Relaxed structures: ZnCl2

In ZnCl2, a fraction x of the Zn atoms was replaced by Mg. Every composition used one cell of 12 atoms with 4 of these sites, and the atoms and the lattice relaxed.

ZnCl2 (Pna21), relaxed in r2SCAN (VASP):
{"group": "Pna2_1", "cell": {"a": 6.417, "b": 7.696, "c": 6.134}, "sites": [["Cl", "4a", 0.0698, 0.1215, 0.0027], ["Cl", "4a", 0.0841, 0.6326, 0.9967], ["Zn", "4a", 0.082, 0.125, 0.3735]]}

ZnCl2 (Pna21), relaxed in LDA (SIESTA):
{"group": "Pna2_1", "cell": {"a": 6.197, "b": 7.225, "c": 5.887}, "sites": [["Cl", "4a", 0.0705, 0.6171, 0.0111], ["Cl", "4a", 0.0847, 0.1351, 0.9884], ["Zn", "4a", 0.0894, 0.1239, 0.3734]]}

MgZn3Cl8 (P1), relaxed in PBEsol (VASP):
12
Lattice="6.4386 -0.0101 0.0164 -0.0127 7.9402 0.0027 0.0158 0.0021 6.1319" pbc="T T T"
Cl 0.407 0.921 0.04
Zn 0.513 0.938 2.316
Mg 3.729 2.971 2.319
Cl 2.662 0.998 3.012
Cl 5.956 2.83 3.051
Cl 2.787 4.974 3.098
Cl 5.972 6.981 3.124
Zn 2.715 5.019 5.359
Zn 5.939 6.94 5.396
Cl 3.628 3.081 6.096
Cl 0.572 5.091 6.106
Cl 3.794 6.854 6.134

MgZn3Cl8 (P1), relaxed in LDA (SIESTA):
12
Lattice="6.2557 -0.0249 0.0146 -0.0314 7.3155 0.0045 0.0141 0.0033 5.9038" pbc="T T T"
Cl 0.404 4.547 0.072
Cl 3.541 6.458 0.082
Zn 0.588 0.842 2.218
Mg 3.718 2.741 2.233
Cl 2.581 4.684 2.898
Cl 5.689 6.289 2.916
Cl 2.691 0.777 3.012
Cl 5.915 2.722 3.041
Zn 2.525 4.616 5.158
Zn 5.667 6.391 5.182
Cl 3.61 2.723 5.774
Cl 0.509 0.975 5.853

MgZnCl4 (Pc), relaxed in PBEsol (VASP):
{"group": "Pc", "cell": {"a": 6.171, "b": 6.501, "c": 10.146, "beta": 127.45}, "sites": [["Cl", "2a", 0.1445, 0.3272, 0.1429], ["Cl", "2a", 0.378, 0.1617, 0.8682], ["Cl", "2a", 0.6156, 0.3167, 0.6117], ["Cl", "2a", 0.8691, 0.1871, 0.3772], ["Mg", "2a", 0.2475, 0.3306, 0.6253], ["Zn", "2a", 0.4995, 0.1684, 0.3747]]}

MgZnCl4 (Pc), relaxed in LDA (SIESTA):
{"group": "Pc", "cell": {"a": 5.933, "b": 6.311, "c": 9.459, "beta": 128.7}, "sites": [["Cl", "2a", 0.1088, 0.3024, 0.1227], ["Cl", "2a", 0.3792, 0.1834, 0.8881], ["Cl", "2a", 0.6501, 0.3301, 0.6291], ["Cl", "2a", 0.8671, 0.1704, 0.3601], ["Mg", "2a", 0.2458, 0.3494, 0.623], ["Zn", "2a", 0.5032, 0.1495, 0.377]]}

Mg3ZnCl8 (P1), relaxed in PBEsol (VASP):
12
Lattice="6.5607 0.0206 -0.0336 0.0258 8.2304 0.0047 -0.0323 0.0037 6.186" pbc="T T T"
Cl 3.718 3.108 0.057
Mg 0.554 1.104 2.33
Zn 3.832 3.094 2.324
Cl 5.979 3.047 3.031
Cl 2.779 1.237 3.083
Cl 2.872 5.003 3.073
Cl 6.208 7.34 3.052
Mg 2.714 5.087 5.431
Mg 5.99 7.229 5.394
Cl 0.486 5.235 6.128
Cl 3.761 7.078 6.091
Cl 0.383 0.971 6.175

MgCl2 (Pna21), relaxed in r2SCAN (VASP):
{"group": "Pna2_1", "cell": {"a": 6.664, "b": 8.115, "c": 6.268}, "sites": [["Cl", "4a", 0.0623, 0.1157, 0.0037], ["Cl", "4a", 0.0752, 0.6371, 0.9922], ["Mg", "4a", 0.0917, 0.1246, 0.377]]}

MgCl2 (Pna21), relaxed in PBEsol (VASP):
{"group": "Pna2_1", "cell": {"a": 6.644, "b": 8.374, "c": 6.208}, "sites": [["Cl", "4a", 0.0591, 0.1123, 0.0014], ["Cl", "4a", 0.076, 0.6416, 0.9925], ["Mg", "4a", 0.0886, 0.1252, 0.379]]}
